Computed properties of Ba2SnPbO6 (R3)

Ba2SnPbO6 was derived from BaSnO3 (R-3) by replacing 50% of the Sn by Pb in an ordered pattern.

The geometry is from r2SCAN (our DFT code, 500 eV cutoff) under symmetry constraints. Single-point runs followed with the hybrid HSE06 (our DFT code). Values from PBEsol (our DFT code) follow a separate relaxation.

Computing times, on virtual CPUs of a shared Intel Xeon server
Method | k-points | One run
r2SCAN (our DFT code) | 6×6×6 | 3 min on 1 CPU
PBEsol (our DFT code) | 6×6×6 | 80 s on 1 CPU
r2SCAN (our DFT code, second run) | 6×6×6 | 68 s on 1 CPU
TM (VASP) | 6×6×6 | not given
HSE06 (our DFT code) | 3×3×3 | 53 s on 1 CPU
DD-r2SCANH (our DFT code) | 3×3×3 | 73 s on 1 CPU
One run is the wall time to compute the 10-atom cell from scratch, at fixed geometry with those k-points, plus any analysis of its bands, orbitals and charges, which differs between methods. One run of DD-r2SCANH (our DFT code) leaves out the run for its permittivity.

Spin-orbit coupling is left out of the properties listed below, though the crystal holds Pb.

Property | Method and value
Band gap (eV) | r2SCAN gives 2.35, HSE06 gives 3.23, PBEsol gives 1.89
Formation energy (eV/atom) | r2SCAN gives −2.101, PBEsol gives −1.976
Volume per atom (Å³) | r2SCAN gives 16.82, PBEsol gives 16.62
Mean static permittivity | r2SCAN gives 13.5, PBEsol gives 14.5
Bulk modulus (GPa) | PBEsol gives 94
Harmonic-mean electron mass (m_e) | r2SCAN gives 0.475, PBEsol gives 0.442

In r2SCAN the gap is indirect; the valence edge is mainly O p; the conduction edge is mainly O p and Ba s. The hybrid DD-r2SCANH in our DFT code disagrees on the band gap, giving 4.17 eV.

At 0 K, r2SCAN finds no imaginary vibration at the zone centre, though the machine-learned potential MACE-MPA-0 finds it unstable, with imaginary vibration in a supercell of 80 atoms (down to 26i cm⁻¹).

{"space_group": "R3 (No. 146, hexagonal axes)", "abc_angstrom": [5.815, 5.815, 17.236], "angles": [90, 90, 120], "sites": [["O", "9b", 0.08, 0.3338, 0.2612], ["O", "9b", 0.6101, 0.0255, 0.0705], ["Pb", "3a", 0, 0, 0.3412], ["Sn", "3a", 0, 0, 0.6597], ["Ba", "3a", 0, 0, 0.1311], ["Ba", "3a", 0, 0, 0.8728]]}